Relaxed structures: Sc4HfZrO10

One point defect at a time was put into Sc4HfZrO10: O vacancy (next to 2 Sc and 1 Zr); Hf interstitial. The perfect cell has 32 atoms. Its lattice was held, and the atoms relaxed.

Sc4HfZrO10 (Pm), relaxed in PBEsol (VASP):
{"group": "Pm", "cell": {"a": 3.921, "b": 10.46, "c": 5.556, "beta": 110.66}, "sites": [["Hf", "1b", 0.8132, 0.5, 0.6264], ["O", "1a", 0.7571, 0, 0.5143], ["O", "1b", 0.2472, 0.5, 0.4944], ["O", "2c", 0.046, 0.1342, 0.0922], ["O", "2c", 0.3005, 0.1746, 0.6011], ["O", "2c", 0.6987, 0.3291, 0.3973], ["O", "2c", 0.9533, 0.3673, 0.9063], ["Sc", "2c", 0.1381, 0.3104, 0.2762], ["Sc", "2c", 0.8614, 0.1918, 0.7229], ["Zr", "1a", 0.1864, 0, 0.3729]]}

A neutral O vacancy (next to 2 Sc and 1 Zr) in Sc4HfZrO10 (Pm), 32-atom cell, relaxed in PBEsol (VASP):
31
Lattice="0 1.9603 5.1983 0 -7.8411 0 10.4599 0 0" pbc="T T T"
O 3.851 -3.937 0.461
O 6.688 -3.906 0.489
O 3.84 0.019 0.475
O 6.622 -0.012 0.488
Sc 2.003 -3.921 1.432
Sc 2.007 0.002 1.439
Sc 8.49 -3.92 1.478
Sc 8.451 -0.001 1.454
Hf 5.241 -3.924 1.916
Hf 5.222 0.005 1.931
O 1.818 -5.88 2.076
O 8.64 -5.88 2.079
O 1.84 -1.96 2.069
O 8.638 -1.96 2.181
O 0.001 -3.911 2.532
O 0.004 -0.009 2.531
O 5.224 -5.877 2.609
O 5.213 -1.962 2.598
O 3.448 -3.922 3.11
O 6.999 -3.927 3.128
O 3.44 0.002 3.129
O 6.997 0.007 3.127
Zr 0 -5.885 3.277
Zr 10.456 -1.956 3.261
Sc 3.242 -1.966 3.741
Sc 3.249 -5.874 3.751
Sc 7.21 -5.881 3.767
Sc 7.161 -1.959 3.758
O 1.407 -5.879 4.719
O 9.054 -5.895 4.732
O 1.389 -1.964 4.719

A neutral Hf interstitial in Sc4HfZrO10 (Pm), 32-atom cell, spin-polarized, relaxed in PBEsol (VASP):
33
Lattice="0 1.9603 5.1983 0 -7.8411 0 10.4599 0 0" pbc="T T T"
Hf 0 -5.752 0.152
O 3.897 -3.893 0.455
O 6.563 -3.893 0.455
O 3.821 -0.018 0.571
O 6.639 -0.018 0.571
Sc 2.118 -3.912 1.429
Sc 8.341 -3.912 1.429
Sc 1.953 0.007 1.577
Sc 8.507 0.007 1.577
O 0 -4.088 1.715
Hf 5.23 -3.92 1.964
O 1.871 -1.985 2.018
O 8.589 -1.985 2.018
Hf 5.23 0.016 1.998
O 1.886 -5.849 2.105
O 8.574 -5.849 2.105
O 5.23 -5.877 2.7
O 5.23 -1.948 2.652
O 0 -0.086 2.818
Zr 0 -2.255 3.01
Zr 0 -5.739 3.135
O 3.492 -3.923 3.146
O 6.968 -3.923 3.146
O 3.41 0.019 3.226
O 7.05 0.019 3.226
Sc 3.259 -1.979 3.765
Sc 7.2 -1.979 3.765
Sc 3.238 -5.84 3.856
Sc 7.221 -5.84 3.856
O 1.425 -2.337 4.685
O 9.035 -2.337 4.685
O 1.348 -5.454 4.837
O 9.112 -5.454 4.837
